Relaxed structures: Mg3CdSnO6

In Mg3CdSnO6, every Sn atom was replaced by Ge, Hf, W or Pb. Each began in the structure of Mg3CdSnO6, and the atoms and the lattice relaxed within its symmetry.

Mg3CdSnO6 (R3m), relaxed in PBEsol (VASP):
{"group": "R3m", "cell": {"a": 3.457, "c": 42.411}, "sites": [["Cd", "3a", 0, 0, 0.9994], ["Mg", "3a", 0, 0, 0.262], ["Mg", "3a", 0, 0, 0.7373], ["Mg", "3a", 0, 0, 0.8679], ["O", "3a", 0, 0, 0.0885], ["O", "3a", 0, 0, 0.187], ["O", "3a", 0, 0, 0.3073], ["O", "3a", 0, 0, 0.6932], ["O", "3a", 0, 0, 0.807], ["O", "3a", 0, 0, 0.9131], ["Sn", "3a", 0, 0, 0.1372]]}

Mg3CdGeO6 (R3m), unstable to distortion according to a learned potential, relaxed in PBEsol (VASP):
{"group": "R3m", "cell": {"a": 3.351, "c": 41.92}, "sites": [["Cd", "3a", 0, 0, 0.0009], ["Ge", "3a", 0, 0, 0.1372], ["Mg", "3a", 0, 0, 0.2613], ["Mg", "3a", 0, 0, 0.7408], ["Mg", "3a", 0, 0, 0.865], ["O", "3a", 0, 0, 0.0928], ["O", "3a", 0, 0, 0.1828], ["O", "3a", 0, 0, 0.3068], ["O", "3a", 0, 0, 0.6965], ["O", "3a", 0, 0, 0.8053], ["O", "3a", 0, 0, 0.9105]]}

Mg3CdHfO6 (R3m), relaxed in PBEsol (VASP):
{"group": "R3m", "cell": {"a": 3.417, "c": 42.787}, "sites": [["Cd", "3a", 0, 0, 0.0003], ["Hf", "3a", 0, 0, 0.8629], ["Mg", "3a", 0, 0, 0.1318], ["Mg", "3a", 0, 0, 0.2627], ["Mg", "3a", 0, 0, 0.7376], ["O", "3a", 0, 0, 0.0872], ["O", "3a", 0, 0, 0.1944], ["O", "3a", 0, 0, 0.3061], ["O", "3a", 0, 0, 0.6929], ["O", "3a", 0, 0, 0.814], ["O", "3a", 0, 0, 0.9103]]}

Mg3CdWO6 (R3m), unstable to distortion according to a learned potential, relaxed in PBEsol (VASP):
{"group": "R3m", "cell": {"a": 3.344, "c": 42.974}, "sites": [["Cd", "3a", 0, 0, 0.0003], ["Mg", "3a", 0, 0, 0.2624], ["Mg", "3a", 0, 0, 0.7385], ["Mg", "3a", 0, 0, 0.8677], ["O", "3a", 0, 0, 0.0904], ["O", "3a", 0, 0, 0.1852], ["O", "3a", 0, 0, 0.3068], ["O", "3a", 0, 0, 0.6952], ["O", "3a", 0, 0, 0.8044], ["O", "3a", 0, 0, 0.912], ["W", "3a", 0, 0, 0.1372]]}

Mg3CdPbO6 (R3m), unstable to distortion according to a learned potential, relaxed in PBEsol (VASP):
{"group": "R3m", "cell": {"a": 3.512, "c": 42.347}, "sites": [["Cd", "3a", 0, 0, 0.9969], ["Mg", "3a", 0, 0, 0.2602], ["Mg", "3a", 0, 0, 0.7344], ["Mg", "3a", 0, 0, 0.8689], ["O", "3a", 0, 0, 0.0841], ["O", "3a", 0, 0, 0.1917], ["O", "3a", 0, 0, 0.3067], ["O", "3a", 0, 0, 0.6899], ["O", "3a", 0, 0, 0.815], ["O", "3a", 0, 0, 0.9149], ["Pb", "3a", 0, 0, 0.1373]]}

Mg3CdPbO6 (R3m), held on the lattice of Mg3CdSnO6, relaxed in r2SCAN (VASP):
{"group": "R3m", "cell": {"a": 3.45, "c": 42.58}, "sites": [["Cd", "3a", 0, 0, 0.9966], ["Mg", "3a", 0, 0, 0.2598], ["Mg", "3a", 0, 0, 0.7342], ["Mg", "3a", 0, 0, 0.8692], ["O", "3a", 0, 0, 0.084], ["O", "3a", 0, 0, 0.1919], ["O", "3a", 0, 0, 0.3057], ["O", "3a", 0, 0, 0.6903], ["O", "3a", 0, 0, 0.8165], ["O", "3a", 0, 0, 0.9147], ["Pb", "3a", 0, 0, 0.1371]]}

Mg3CdPbO6 (R3m), held on the lattice of Mg3CdSnO6, relaxed in PBEsol (VASP):
{"group": "R3m", "cell": {"a": 3.457, "c": 42.411}, "sites": [["Cd", "3a", 0, 0, 0.9967], ["Mg", "3a", 0, 0, 0.2599], ["Mg", "3a", 0, 0, 0.7341], ["Mg", "3a", 0, 0, 0.8691], ["O", "3a", 0, 0, 0.0836], ["O", "3a", 0, 0, 0.1921], ["O", "3a", 0, 0, 0.3063], ["O", "3a", 0, 0, 0.6898], ["O", "3a", 0, 0, 0.8167], ["O", "3a", 0, 0, 0.915], ["Pb", "3a", 0, 0, 0.1368]]}
